Relaxed structures: BaAu4Bi2

Biaxial strain was applied to BaAu4Bi2 in the (0001) plane. Positive strain is tensile. Indices refer to the conventional cell of the ordered crystal (R-3m). The atoms and the rest of the lattice relaxed, so that the only stress is the imposed one.

BaAu4Bi2 (R-3m), -2% biaxial strain in the (0001) plane, relaxed in PBE (VASP):
{"group": "R-3m", "cell": {"a": 4.832, "c": 28.856}, "sites": [["Au", "6c", 0, 0, 0.1373], ["Au", "6c", 0, 0, 0.4046], ["Ba", "3a", 0, 0, 0], ["Bi", "6c", 0, 0, 0.2365]]}

BaAu4Bi2 (R-3m), -1% biaxial strain in the (0001) plane, relaxed in PBE (VASP):
{"group": "R-3m", "cell": {"a": 4.881, "c": 28.385}, "sites": [["Au", "6c", 0, 0, 0.136], ["Au", "6c", 0, 0, 0.4061], ["Ba", "3a", 0, 0, 0], ["Bi", "6c", 0, 0, 0.2369]]}

BaAu4Bi2 (R-3m), +1% biaxial strain in the (0001) plane, relaxed in PBE (VASP):
{"group": "R-3m", "cell": {"a": 4.98, "c": 27.701}, "sites": [["Au", "6c", 0, 0, 0.132], ["Au", "6c", 0, 0, 0.4078], ["Ba", "3a", 0, 0, 0], ["Bi", "6c", 0, 0, 0.2358]]}

BaAu4Bi2 (R-3m), +2% biaxial strain in the (0001) plane, relaxed in PBE (VASP):
{"group": "R-3m", "cell": {"a": 5.029, "c": 27.429}, "sites": [["Au", "6c", 0, 0, 0.1294], ["Au", "6c", 0, 0, 0.4084], ["Ba", "3a", 0, 0, 0], ["Bi", "6c", 0, 0, 0.2345]]}

BaAu4Bi2 (R-3m), +2% biaxial strain in the (0001) plane, other dimensions held, relaxed in PBE (VASP):
{"group": "R-3m", "cell": {"a": 5.029, "c": 28.012}, "sites": [["Au", "6c", 0, 0, 0.1287], ["Au", "6c", 0, 0, 0.408], ["Ba", "3a", 0, 0, 0], ["Bi", "6c", 0, 0, 0.2327]]}
